Trigonal Zr3TiAs4 from first principles

The starting structure is a calculated one from the Open Quantum Materials Database.

How was it computed?
Our DFT code relaxed the cell in r2SCAN, with our DFT code's soft PAW datasets, plane waves to 500 eV, Gaussian smearing of 0.1 eV. That geometry also served for the hybrid HSE06 (our DFT code). A copy was also relaxed with PBEsol (our DFT code) and the machine-learned potential MACE-MPA-0.

Computing times, on virtual CPUs of a shared AMD EPYC server
Method | k-points | One run
r2SCAN (our DFT code) | 11×11×3 | 69 s on 1 CPU
r2SCAN (VASP) | 11×11×3 | not given
PBEsol (our DFT code) | 11×11×3 | 40 s on 1 CPU
MVS (VASP) | 11×11×3 | not given
r2SCAN+SOC (our DFT code) | 11×11×3 | 97 s on 2 CPUs
HSE06 (our DFT code) | 10×10×3 | 92 s on 8 CPUs
MACE-MPA-0 | n/a | under 1 s on 1 CPU
One run is the wall time to compute the 8-atom cell from scratch, at fixed geometry with those k-points, plus any analysis of its bands, orbitals and charges, which differs between methods.

HSE06 tends to make a metal's bands too wide and its moments too large, so a GGA is often nearer to measurement. The density of states is a broadened average over interpolated bands, and can be 20% or more from the value at the Fermi level itself.

What does the calculation predict?
Property | r2SCAN | HSE06 | PBEsol | MACE-MPA-0
Formation energy (eV/atom) | −1.271 | n/a | −1.159 | −1.092
Volume per atom (Å³) | 19.68 | n/a | 19.08 | 19.75
Bulk modulus (GPa) | n/a | n/a | 129 | 115
Density of states at E_F (states/eV per atom) | 0.36 | 0.28 | 0.34 | n/a
Shear modulus (GPa) | n/a | n/a | 72 | 79
Debye temperature from elasticity (K) | n/a | n/a | 405 | 423
Highest phonon at Γ (cm⁻¹) | n/a | n/a | 288 | 234

It has no band gap in r2SCAN, and the states at the Fermi level are mainly Zr d and Ti d. It has none in HSE06 either.

What is known of its stability?
At 0 K, PBEsol finds no imaginary vibration at the zone centre.

Where are the atoms?
The crystal is trigonal (P3m1). Its primitive cell in extended XYZ format, in Å:
8
Lattice="1.8936 -3.2798 0 -3.7872 0 0 0 0 -12.6775" pbc="T T T"
Ti -1.894 -1.093 -2.861
As 0 0 -4.429
As -1.894 -1.093 -10.947
As 0 -2.187 -7.688
As 0 -2.187 -1.549
Zr 0 0 -12.673
Zr 0 0 -9.216
Zr -1.894 -1.093 -6.155